Relaxed structures: Pt2GeSi

The amount of Sb in Pt2GeSi was varied, by putting it in place of one Ge atom (site 3 of 4) in cells of 32 and 16 atoms. In each cell the atoms and the lattice relaxed.

Sb substituting for Ge (site 3 of 4) in Pt2GeSi (Pm), 12.5% Sb, relaxed in r2SCAN:
32
Lattice="0 -7.3315 0 8.3763 0 0.0321 -0.4146 3.6658 8.3606" pbc="T T T"
Pt 3.247 0 0.827
Pt 3.33 -3.666 0.877
Si 1.656 -5.502 1.025
Pt 7.587 -5.513 0.971
Si 1.656 -1.829 1.025
Pt 7.587 -1.819 0.971
Si 5.118 -5.503 1.662
Si 5.118 -1.829 1.662
Si 7.285 -3.666 2.547
Si 7.235 0 2.49
Ge 2.325 0 3.247
Pt 4.834 0 3.226
Ge 2.35 -3.666 3.257
Pt 4.884 -3.666 3.264
Pt 0.62 -5.487 3.393
Pt 0.62 -1.844 3.393
Pt 7.16 0 4.854
Pt 7.223 -3.666 4.965
Pt 3.24 -1.825 4.961
Pt 3.24 1.825 4.961
Si 5.597 -1.867 5.092
Si 5.597 1.867 5.092
Ge 0.65 -1.803 5.88
Ge 0.65 1.803 5.88
Ge 2.853 -3.666 6.664
Ge 2.944 0 6.698
Ge 6.323 -3.666 7.42
Sb 6.361 0 7.407
Pt 0.413 -3.666 7.616
Pt 4.55 -1.902 7.626
Pt 4.55 1.902 7.626
Pt 0.587 0 7.705

Sb substituting for Ge (site 3 of 4) in Pt2GeSi (Pm), 12.5% Sb, relaxed in PBEsol:
32
Lattice="0 -7.3176 0 8.3224 0 0.0311 -0.4128 3.6588 8.3089" pbc="T T T"
Pt 3.264 0 0.833
Pt 7.528 -5.505 0.938
Pt 3.343 -3.659 0.874
Pt 7.528 -1.812 0.938
Si 1.657 -5.494 1.016
Si 1.657 -1.824 1.016
Si 5.075 -5.493 1.659
Si 5.075 -1.825 1.659
Si 7.24 -3.659 2.519
Si 7.197 0 2.468
Ge 2.321 -3.659 3.235
Ge 2.3 0 3.227
Pt 4.813 0 3.243
Pt 4.857 -3.659 3.276
Pt 0.59 -5.478 3.359
Pt 0.59 -1.839 3.359
Pt 7.15 0 4.835
Pt 7.209 -3.659 4.944
Pt 3.204 -1.82 4.91
Pt 3.204 1.82 4.91
Si 5.569 -1.864 5.057
Si 5.569 1.864 5.057
Ge 0.639 -1.794 5.854
Ge 0.639 1.794 5.854
Ge 2.826 -3.659 6.609
Ge 2.92 0 6.646
Ge 6.279 -3.659 7.371
Sb 6.303 0 7.361
Pt 0.425 -3.659 7.6
Pt 4.502 -1.903 7.561
Pt 4.502 1.903 7.561
Pt 0.58 0 7.69

Sb substituting for Ge (site 3 of 4) in Pt2GeSi (Pm), 25% Sb, relaxed in r2SCAN:
16
Lattice="0 -3.6535 0 -8.482 0 -0.1248 0.3274 0 -8.4381" pbc="T T T"
Pt -4.829 0 -7.643
Si -6.425 -1.827 -7.443
Pt -0.387 -1.827 -7.437
Si -2.893 -1.827 -6.885
Si -0.766 0 -5.945
Pt -3.206 0 -5.297
Ge -5.739 0 -5.232
Pt -7.457 -1.827 -5.072
Pt -0.896 0 -3.586
Pt -4.815 -1.827 -3.522
Si -2.471 -1.827 -3.453
Ge -7.45 -1.827 -2.587
Ge -5.174 0 -1.784
Sb -1.648 0 -1.001
Pt -3.578 -1.827 -0.834
Pt -7.503 0 -0.781

Sb substituting for Ge (site 3 of 4) in Pt2GeSi (Pm), 25% Sb, relaxed in PBEsol:
16
Lattice="0 -3.646 0 -8.416 0 -0.1138 0.3351 0 -8.3813" pbc="T T T"
Pt -4.734 0 -7.58
Si -6.353 -1.823 -7.397
Pt -0.39 -1.823 -7.413
Si -2.882 -1.823 -6.827
Si -0.742 0 -5.903
Ge -5.696 0 -5.195
Pt -3.161 0 -5.212
Pt -7.42 -1.823 -5.05
Pt -4.792 -1.823 -3.521
Pt -0.836 0 -3.538
Si -2.436 -1.823 -3.418
Ge -7.406 -1.823 -2.555
Ge -5.144 0 -1.788
Sb -1.647 0 -0.982
Pt -3.57 -1.823 -0.853
Pt -7.438 0 -0.728
